Relaxed structures: Ta4Co2N

In Ta4Co2N, one Co atom in 8 was replaced by Mn or Cu. All runs used one cell of 28 atoms, in which the atoms and the lattice relaxed.

Mn substituting for Co in Ta4Co2N (Fd-3m), 1 in 8, spin-polarized, relaxed in PBE:
{"group": "R3m", "cell": {"a": 8.21, "c": 20.053}, "sites": [["Co", "3a", 0, 0, 0.1655], ["Co", "9b", 0.1102, 0.2204, 0.4727], ["Co", "9b", 0.2196, 0.4393, 0.9445], ["Mn", "3a", 0, 0, 0.5893], ["N", "3a", 0, 0, 0.8754], ["N", "9b", 0.0001, 0.5001, 0.375], ["Ta", "3a", 0, 0, 0.3739], ["Ta", "9b", 0.0018, 0.5009, 0.874], ["Ta", "9b", 0.0854, 0.5427, 0.4786], ["Ta", "9b", 0.0857, 0.5429, 0.7285], ["Ta", "9b", 0.2075, 0.415, 0.6041], ["Ta", "9b", 0.2081, 0.4162, 0.3545]]}

Cu substituting for Co in Ta4Co2N (Fd-3m), 1 in 8, spin-polarized, relaxed in PBE:
{"group": "R3m", "cell": {"a": 8.203, "c": 20.128}, "sites": [["Co", "3a", 0, 0, 0.8337], ["Co", "9b", 0.1097, 0.2193, 0.7221], ["Co", "9b", 0.2205, 0.4409, 0.1941], ["Cu", "3a", 0, 0, 0.4165], ["N", "3a", 0, 0, 0.1254], ["N", "9b", 0.167, 0.334, 0.9583], ["Ta", "3a", 0, 0, 0.6235], ["Ta", "9b", 0.084, 0.542, 0.9787], ["Ta", "9b", 0.0859, 0.5429, 0.7286], ["Ta", "9b", 0.1685, 0.3369, 0.4589], ["Ta", "9b", 0.2092, 0.4183, 0.6049], ["Ta", "9b", 0.2093, 0.4186, 0.8547]]}
